Relaxed structures: Au4CuGa

The outermost plane of Au on both faces of a (010) film of Au4CuGa was replaced by Pd, Ag or Pt. The film has 12 atoms in its cell. They relaxed, at the in-plane lattice that an earlier step gave it.

A (010) film of Au4CuGa, about 11 Å thick ({001} on the underlying tetragonal axes), relaxed in PBEsol:
12
Lattice="4.1726 0 0 0 4.1663 0 0 0 21.8189" pbc="T T F"
Au 0 0 6.537
Au 2.086 2.083 6.535
Ga 2.086 0 8.168
Cu 0 2.083 8.177
Au 0 0 9.89
Au 2.086 2.083 9.86
Au 0 2.083 11.929
Au 2.086 0 11.958
Cu 0 0 13.642
Ga 2.086 2.083 13.651
Au 2.086 0 15.284
Au 0 2.083 15.282

A (010) film of Au4CuGa, about 11 Å thick ({001} on the underlying tetragonal axes), relaxed in r2SCAN:
12
Lattice="4.1726 0 0 0 4.1663 0 0 0 21.8189" pbc="T T F"
Au 2.086 2.083 6.448
Au 0 0 6.452
Ga 2.086 0 8.11
Cu 0 2.083 8.117
Au 2.086 2.083 9.827
Au 0 0 9.857
Au 2.086 0 11.992
Au 0 2.083 11.962
Cu 0 0 13.702
Ga 2.086 2.083 13.709
Au 2.086 0 15.37
Au 0 2.083 15.367

A (010) film of Au4CuGa, about 11 Å thick ({001} on the underlying tetragonal axes), with Pd for the outermost Au, relaxed in PBEsol:
12
Lattice="4.1726 0 0 0 4.1663 0 0 0 21.7484" pbc="T T F"
Pd 0 0 6.704
Pd 2.086 2.083 6.699
Ga 2.086 0 8.037
Cu 0 2.083 8.201
Au 2.086 2.083 9.846
Au 0 0 9.856
Au 2.086 0 11.903
Au 0 2.083 11.892
Cu 0 0 13.547
Ga 2.086 2.083 13.711
Pd 2.086 0 15.049
Pd 0 2.083 15.044

A (010) film of Au4CuGa, about 11 Å thick ({001} on the underlying tetragonal axes), with Pd for the outermost Au, relaxed in r2SCAN:
12
Lattice="4.1726 0 0 0 4.1663 0 0 0 21.7484" pbc="T T F"
Pd 0 0 6.601
Pd 2.086 2.083 6.597
Ga 2.086 0 7.955
Cu 0 2.083 8.13
Au 0 0 9.821
Au 2.086 2.083 9.804
Au 2.086 0 11.944
Au 0 2.083 11.927
Cu 0 0 13.619
Ga 2.086 2.083 13.793
Pd 0 2.083 15.148
Pd 2.086 0 15.152

A (010) film of Au4CuGa, about 11 Å thick ({001} on the underlying tetragonal axes), with Ag for the outermost Au, relaxed in PBEsol:
12
Lattice="4.1726 0 0 0 4.1663 0 0 0 21.7484" pbc="T T F"
Ag 0 0 6.477
Ag 2.086 2.083 6.478
Cu 0 2.083 8.144
Ga 2.086 0 8.163
Au 2.086 2.083 9.821
Au 0 0 9.85
Au 2.086 0 11.927
Au 0 2.083 11.898
Cu 0 0 13.604
Ga 2.086 2.083 13.586
Ag 2.086 0 15.27
Ag 0 2.083 15.271

A (010) film of Au4CuGa, about 11 Å thick ({001} on the underlying tetragonal axes), with Ag for the outermost Au, relaxed in r2SCAN:
12
Lattice="4.1726 0 0 0 4.1663 0 0 0 21.7484" pbc="T T F"
Ag 0 0 6.377
Ag 2.086 2.083 6.378
Ga 2.086 0 8.117
Cu 0 2.083 8.079
Au 0 0 9.814
Au 2.086 2.083 9.786
Au 0 2.083 11.934
Au 2.086 0 11.962
Ga 2.086 2.083 13.632
Cu 0 0 13.67
Ag 2.086 0 15.371
Ag 0 2.083 15.372

A (010) film of Au4CuGa, about 11 Å thick ({001} on the underlying tetragonal axes), with Pt for the outermost Au, relaxed in PBEsol:
12
Lattice="4.1726 0 0 0 4.1663 0 0 0 21.7484" pbc="T T F"
Pt 2.086 2.083 6.649
Pt 0 0 6.654
Ga 2.086 0 8.013
Cu 0 2.083 8.174
Au 2.086 2.083 9.846
Au 0 0 9.861
Au 2.086 0 11.903
Au 0 2.083 11.887
Cu 0 0 13.575
Ga 2.086 2.083 13.736
Pt 2.086 0 15.1
Pt 0 2.083 15.095

A (010) film of Au4CuGa, about 11 Å thick ({001} on the underlying tetragonal axes), with Pt for the outermost Au, relaxed in r2SCAN:
12
Lattice="4.1726 0 0 0 4.1663 0 0 0 21.7484" pbc="T T F"
Pt 2.086 2.083 6.548
Pt 0 0 6.553
Ga 2.086 0 7.919
Cu 0 2.083 8.103
Au 0 0 9.83
Au 2.086 2.083 9.807
Au 2.086 0 11.942
Au 0 2.083 11.919
Cu 0 0 13.645
Ga 2.086 2.083 13.829
Pt 2.086 0 15.2
Pt 0 2.083 15.195
